Ir2B3 (P63/mmc)

Ir2B3 was built from Ru2B3 (P63/mmc) by replacing Ru by Ir.

Method
The geometry is from r2SCAN (our DFT code, 500 eV cutoff) under symmetry constraints. Values from the hybrid HSE06 (our DFT code) and PBEsol (our DFT code) follow a separate relaxation.

Computing times, on virtual CPUs of a shared AMD EPYC server
Method | k-points | One run
r2SCAN (our DFT code) | 12×12×2 | 21 s on 1 CPU
PBEsol (our DFT code) | 12×12×2 | 16 s on 1 CPU
SCAN+rVV10 (VASP) | 12×12×2 | not given
SCAN (VASP) | 12×12×2 | not given
HSE06 (our DFT code) | 11×11×2 | 25 s on 4 CPUs
One run is the wall time to compute the 10-atom cell from scratch, at fixed geometry with those k-points, plus any analysis of its bands, orbitals and charges, which differs between methods.

The resistivity is only the part that phonons cause in a perfect, ordered crystal, by the Boltzmann equation with harmonic phonons and no thermal expansion. In tests, half of 74 compounds measured 1.1 to 2 times r2SCAN's value, or 1.2 to 2.1 times PBEsol's, in part from their defects. A quarter measured more, carbides often several times as much, and a few about a third less than was computed. Spin-orbit coupling is left out, and can matter with Ir: in tests with Ta, W, Re, Ir and Pt, leaving it out put the resistivity 4 to 36% low. The mean over directions is the inverse of the mean conductivity, and is near a polycrystal's value. HSE06 tends to make a metal's bands too wide and its moments too large, so a GGA is often nearer to measurement.

Structure
{"space_group": "P63/mmc (No. 194)", "abc_angstrom": [3.112, 3.112, 12.111], "angles": [90, 90, 120], "sites": [["B", "2c", 0.3333, 0.6667, 0.25], ["B", "4f", 0.3333, 0.6667, 0.0392], ["Ir", "4f", 0.6667, 0.3333, 0.1389]]}

Stability
At 0 K, r2SCAN finds an imaginary vibration in a supercell of 500 atoms, which may only come from too few k-points, though PBEsol finds no imaginary vibration in a supercell of 500 atoms.

Properties
Method | Formation energy (eV/atom) | Volume per atom (Å³) | Resistivity from phonons at 300 K (mean over directions), in μΩ cm | Bulk modulus (GPa)
r2SCAN | −0.148 | 10.16 | n/a | n/a
HSE06 | −0.187 | 10.02 | n/a | 316
PBEsol | −0.154 | 10.04 | 44.11 | 307

It has no band gap in r2SCAN, and the states at the Fermi level are mainly Ir d and B p. It has none in HSE06 either.